Gd2Ni4Si5 (Cmcm)

The starting structure is that of Ba2Ir4Ge5 (Cmcm), with Ba replaced by Gd, Ge replaced by Si, and Ir replaced by Ni.

Method
VASP relaxed the atoms and the lattice in PBE+U, with PBE PAW potentials (Si, Ni_pv, Gd), a 520 eV cutoff, Gaussian smearing of 0.1 eV, U = 6 eV on Gd f and 5×5×3 k-points along the computed cell's own vectors. The spins are collinear and spin–orbit coupling is left out, so no moment has an orbital part. An atom's moment is the part within a sphere round it, so the atoms' moments needn't add up to the cell's. In a test, a search of spin orders like the one below ended with antiparallel spins for three in four known antiferromagnets, and with parallel ones for seven in eight ferromagnets.

Computing times, on virtual CPUs of a shared server
Method | k-points | Work | Runs | Total CPU time
PBE+U (VASP) | 5×5×3 | 1 cell of 22 atoms, relaxed | 5 | 31 h
A total includes any relaxation, mostly from another method's geometry, and further runs for band edges, spin states, other properties or references, whose cells and meshes can differ.

The PBE+U formation energy is against the pure elements, each relaxed by the same method, and has no fitted corrections. In a test on known compounds, such values lay typically 0.05 eV per atom from measured enthalpies, and over 0.18 in one case of ten. It doesn't show whether the crystal is stable against other compounds.

Structure
The crystal is orthorhombic, Cmcm (No. 63), with a = 10.343 Å, b = 6.258 Å, c = 10.560 Å. These and the sites are of the conventional cell, and the computed one has 22 atoms.

Element | Site | Position | Spin moment in PBE+U (μB)
Si | 8g | 0.3152, 0.2143, 1/4 | −0.02
Si | 8f | 0, 0.3348, 0.0747 | −0.01
Si | 4c | 0, 0.0276, 1/4 | −0.01
Ni | 8g | 0.1252, 0.3555, 1/4 | 0.00
Ni | 8f | 0, 0.7076, 0.1296 | 0.02
Gd | 8e | 0.2104, 0, 0 | 6.98

Results
Property | Method and value
Net spin moment of the 22-atom cell | PBE+U gives 29.34 μB
Formation energy | PBE+U gives −0.630 eV/atom
Volume | PBE+U gives 15.53 Å³ per atom

In PBE+U the state given has parallel spins, and no gap or one of under 0.1 eV. Its spins started with sizes of 1.5 μB on Ni and 7 μB on Gd. The crystal was first relaxed from a start with the spin of Gd opposed to those of the 3d metals, and two other patterns of signs were then tried at that geometry. The first state is the one given. The nearest other had antiparallel spins that cancel, and lay 35 meV per atom of Gd above it. An order that wasn't tried may lie lower. The relaxation kept the symmetry of the atoms and their starting spins. Any distortions of under 0.02 Å were then averaged out.